Relaxed structures: LuNiSb

In LuNiSb, one Ni atom in 8 was replaced by Co, Cu or Au. All runs used one cell of 24 atoms, in which the atoms and the lattice relaxed.

Co substituting for Ni in LuNiSb (F-43m), 1 in 8, relaxed in PBEsol (VASP):
{"group": "F-43m", "cell": {"a": 12.368}, "sites": [["Co", "4d", 0.25, 0.25, 0.75], ["Lu", "16e", 0.1245, 0.1245, 0.3755], ["Lu", "16e", 0.1255, 0.1255, 0.8745], ["Ni", "4c", 0.25, 0.25, 0.25], ["Ni", "24f", 0, 0, 0.2506], ["Sb", "16e", 0.1252, 0.1252, 0.1252], ["Sb", "16e", 0.1263, 0.1263, 0.6263]]}

Cu substituting for Ni in LuNiSb (F-43m), 1 in 8, relaxed in PBEsol (VASP):
{"group": "F-43m", "cell": {"a": 12.391}, "sites": [["Cu", "4a", 0, 0, 0], ["Lu", "16e", 0.1244, 0.1244, 0.3756], ["Lu", "16e", 0.1268, 0.1268, 0.8732], ["Ni", "4b", 0, 0, 0.5], ["Ni", "24g", 0.0004, 0.25, 0.75], ["Sb", "16e", 0.1247, 0.1247, 0.6247], ["Sb", "16e", 0.1266, 0.1266, 0.1266]]}

Cu substituting for Ni in LuNiSb (F-43m), 1 in 8, relaxed in PBE (CP2K):
{"group": "F-43m", "cell": {"a": 12.615}, "sites": [["Cu", "4b", 0, 0, 0.5], ["Lu", "16e", 0.1244, 0.1244, 0.8756], ["Lu", "16e", 0.1271, 0.1271, 0.3729], ["Ni", "4a", 0, 0, 0], ["Ni", "24g", 0.0005, 0.25, 0.25], ["Sb", "16e", 0.1246, 0.1246, 0.1246], ["Sb", "16e", 0.1265, 0.1265, 0.6265]]}

Au substituting for Ni in LuNiSb (F-43m), 1 in 8, spin-polarized, relaxed in PBEsol (VASP):
{"group": "F-43m", "cell": {"a": 12.466}, "sites": [["Au", "4c", 0.25, 0.25, 0.25], ["Lu", "16e", 0.1211, 0.1211, 0.3789], ["Lu", "16e", 0.1262, 0.1262, 0.8738], ["Ni", "4d", 0.25, 0.25, 0.75], ["Ni", "24f", 0, 0, 0.2498], ["Sb", "16e", 0.1196, 0.1196, 0.1196], ["Sb", "16e", 0.1254, 0.1254, 0.6254]]}
